Computed properties of Zr3Ni4Zn2 (C2/m)

This crystal was modelled from Sc3Pd4Zn2 (C2/m) by replacing Pd by Ni, then replacing Sc by Zr.

Method
The geometry is from r2SCAN (our DFT code, 500 eV cutoff) under symmetry constraints. Values from the hybrid HSE06 (our DFT code), PBEsol (our DFT code) and the machine-learned potential MACE-MPA-0 follow a separate relaxation.

Computing times, on virtual CPUs of a shared AMD EPYC server
Method | k-points | One run
r2SCAN (our DFT code) | 9×9×5 | 1.8 min on 1 CPU
PBEsol (our DFT code) | 9×9×5 | 72 s on 1 CPU
r2SCAN+rVV10 (our DFT code) | 9×9×5 | 84 s on 1 CPU
mBEEF (VASP) | 9×9×5 | not given
HSE06 (our DFT code) | 9×9×5 | 2.1 min on 8 CPUs
MACE-MPA-0 | n/a | under 1 s on 1 CPU
One run is the wall time to compute the 9-atom cell from scratch, at fixed geometry with those k-points, plus any analysis of its bands, orbitals and charges, which differs between methods.

A machine-learned potential finds that this structure, once disturbed, distorts and gains at least 5 meV per atom. The properties listed below are for a state with no moment on Ni. HSE06 tends to make a metal's bands too wide and its moments too large, so a GGA is often nearer to measurement. The density of states is a broadened average over interpolated bands, and can be 20% or more from the value at the Fermi level itself.

Structure
The crystal is monoclinic (C2/m). Its primitive cell in fractional coordinates:
a, b, c = 4.568, 4.568, 7.933 Å; α, β, γ = 101.11°, 101.11°, 57.82°
Zr 0 0 0
Zr 0.3728 0.3728 0.2613
Zr 0.6272 0.6272 0.7387
Zn 0.2694 0.2694 0.5989
Zn 0.7306 0.7306 0.4011
Ni 0.0449 0.0449 0.3417
Ni 0.9551 0.9551 0.6583
Ni 0.2965 0.2965 0.9199
Ni 0.7035 0.7035 0.0801

Stability
At 0 K, MACE-MPA-0 finds no imaginary vibration in a supercell of 72 atoms.

Properties
Property | Method and value
Formation energy (eV/atom) | r2SCAN gives −0.354, HSE06 gives −0.350, PBEsol gives −0.373, MACE-MPA-0 gives −0.366
Volume per atom (Å³) | r2SCAN gives 15.18, HSE06 gives 15.33, PBEsol gives 14.85, MACE-MPA-0 gives 15.53
Bulk modulus (GPa) | MACE-MPA-0 gives 117
Density of states at E_F (states/eV per atom) | r2SCAN gives 0.65, HSE06 gives 0.40, PBEsol gives 0.71

It has no band gap in r2SCAN, and the states at the Fermi level are mainly Zr d and Ni d. It has none in HSE06 either.